Relaxed structures: In4AlSb5

Films of In4AlSb5 with (11-20) faces were cut to different thicknesses. Each has the bulk's composition, and bare surfaces. Indices refer to the conventional cell of the ordered crystal (R3m). On the cubic axes of the simpler crystal in which Al and In aren't told apart, (11-20) is of the type {110}. The in-plane lattice was held at the bulk's, and all atoms relaxed.

The (11-20) surface of In4AlSb5 (R3m), 4.6 Å film, relaxed in PBEsol (VASP):
20
Lattice="18.7972 0.0002 0 -1.1072 7.8236 0 0 0 15.2809" pbc="T T F"
Sb 4.643 1.794 6.136
Sb 15.633 3.298 6.143
Sb 0.19 6.453 6.141
Sb 8.001 4.985 6.157
Sb 12.204 0.157 6.342
In 7.085 2.578 7.304
In 18.074 4.063 7.327
In 2.628 7.227 7.327
In 14.696 0.954 7.388
Al 10.272 5.653 7.359
Al 10.826 1.741 7.922
In 14.142 4.866 7.893
In 18.628 0.151 7.954
In 3.182 3.315 7.954
In 6.531 6.49 7.976
Sb 11.651 4.069 8.938
Sb 8.555 1.073 9.124
Sb 0.743 2.541 9.14
Sb 4.089 5.706 9.145
Sb 15.079 7.21 9.138

The (11-20) surface of In4AlSb5 (R3m), 6.8 Å film, relaxed in PBEsol (VASP):
30
Lattice="18.7972 0.0002 0 -1.1072 7.8236 0 0 0 17.5618" pbc="T T F"
Sb 4.426 2.023 6.18
Sb 15.371 3.554 6.194
Sb 7.856 5.181 6.19
Sb -0.012 6.681 6.187
Sb 11.98 0.346 6.375
In 7.086 2.571 6.911
In 18.042 4.07 6.929
In 2.652 7.217 6.926
In 14.667 0.947 6.974
Al 10.291 5.667 7.11
Sb 8.554 1.047 8.781
Al 11.234 1.333 8.781
Sb 0.741 2.541 8.781
In 3.595 2.875 8.781
Sb 11.65 4.061 8.781
In 14.506 4.432 8.781
Sb 4.142 5.687 8.781
In 6.991 6.054 8.781
Sb 15.093 7.228 8.781
In -0.854 7.544 8.781
Al 10.291 5.667 10.452
In 14.667 0.947 10.588
In 18.042 4.07 10.632
In 2.652 7.217 10.636
In 7.086 2.571 10.651
Sb 11.98 0.346 11.187
Sb 4.426 2.023 11.382
Sb 15.371 3.554 11.367
Sb 7.856 5.181 11.372
Sb -0.012 6.681 11.375

The (11-20) surface of In4AlSb5 (R3m), 9.1 Å film, relaxed in PBEsol (VASP):
40
Lattice="18.7972 0.0002 0 -1.1072 7.8236 0 0 0 19.8427" pbc="T T F"
Sb 4.471 2.008 6.11
Sb 15.396 3.521 6.124
Sb 7.876 5.16 6.132
Sb -0.03 6.675 6.115
Sb 11.981 0.343 6.419
In 7.058 2.625 7.046
In 17.993 4.133 7.046
In 2.564 7.294 7.032
In 14.625 1.012 7.133
Al 10.227 5.704 7.236
In 3.497 2.997 8.582
In 14.418 4.531 8.587
In 6.831 6.167 8.573
In -0.975 7.668 8.596
Al 11.161 1.424 8.732
Sb 8.502 1.1 8.902
Sb 0.691 2.612 8.869
Sb 11.605 4.124 8.881
Sb 4.034 5.769 8.865
Sb 15.022 7.282 8.903
Sb 15.576 3.37 10.94
Sb 7.948 5.012 10.94
Sb 12.158 0.212 10.961
Sb 4.587 1.857 10.977
Sb 0.137 6.524 10.974
Al 10.608 5.336 11.111
In -0.421 3.756 11.247
In 14.972 0.62 11.256
In 7.384 2.255 11.27
In 2.944 6.909 11.261
Al 10.781 1.792 12.606
In 14.072 4.923 12.709
In 18.547 0.221 12.796
In 3.118 3.382 12.81
In 6.504 6.537 12.796
Sb 11.428 4.255 13.424
Sb 8.429 1.248 13.711
Sb 0.524 2.763 13.728
Sb 3.917 5.92 13.733
Sb 14.843 7.432 13.719
